Relaxed structures: MnPtSe4

In MnPtSe4, every Mn atom was replaced by V or W. Each began in the structure of MnPtSe4, and the atoms and the lattice relaxed within its symmetry.

VPtSe4 (C2/m), spin-polarized, unstable to distortion according to a learned potential, relaxed in r2SCAN+rVV10 (VASP):
{"group": "C2/m", "cell": {"a": 12.792, "b": 3.589, "c": 6.316, "beta": 119.48}, "sites": [["Pt", "2d", 0, 0.5, 0.5], ["Se", "4i", 0.1262, 0, 0.7919], ["Se", "4i", 0.1268, 0.5, 0.2938], ["V", "2a", 0, 0, 0]]}

WPtSe4 (C2/m), unstable to distortion according to a learned potential, relaxed in r2SCAN+rVV10 (VASP):
{"group": "C2/m", "cell": {"a": 12.951, "b": 3.538, "c": 6.5, "beta": 118.63}, "sites": [["Pt", "2d", 0, 0.5, 0.5], ["Se", "4i", 0.123, 0, 0.7941], ["Se", "4i", 0.1258, 0.5, 0.2953], ["W", "2a", 0, 0, 0]]}

WPtSe4 (C2/m), unstable to distortion according to a learned potential, relaxed in rev-vdW-DF2 (VASP):
{"group": "C2/m", "cell": {"a": 12.758, "b": 3.53, "c": 6.562, "beta": 119.24}, "sites": [["Pt", "2d", 0, 0.5, 0.5], ["Se", "4i", 0.1272, 0, 0.7997], ["Se", "4i", 0.1294, 0.5, 0.2984], ["W", "2a", 0, 0, 0]]}

VPtSe4 (C2/m), held on the lattice of MnPtSe4, spin-polarized, relaxed in r2SCAN+rVV10 (VASP):
{"group": "C2/m", "cell": {"a": 12.621, "b": 3.673, "c": 6.313, "beta": 119.6}, "sites": [["Pt", "2d", 0, 0.5, 0.5], ["Se", "4i", 0.1258, 0, 0.4618], ["Se", "4i", 0.1268, 0.5, 0.9606], ["V", "2a", 0, 0, 0]]}

VPtSe4 (C2/m), held on the lattice of MnPtSe4, spin-polarized, relaxed in rev-vdW-DF2 (VASP):
{"group": "C2/m", "cell": {"a": 12.302, "b": 3.664, "c": 6.355, "beta": 120.98}, "sites": [["Pt", "2d", 0, 0.5, 0.5], ["Se", "4i", 0.1311, 0, 0.4617], ["Se", "4i", 0.1319, 0.5, 0.9677], ["V", "2a", 0, 0, 0]]}
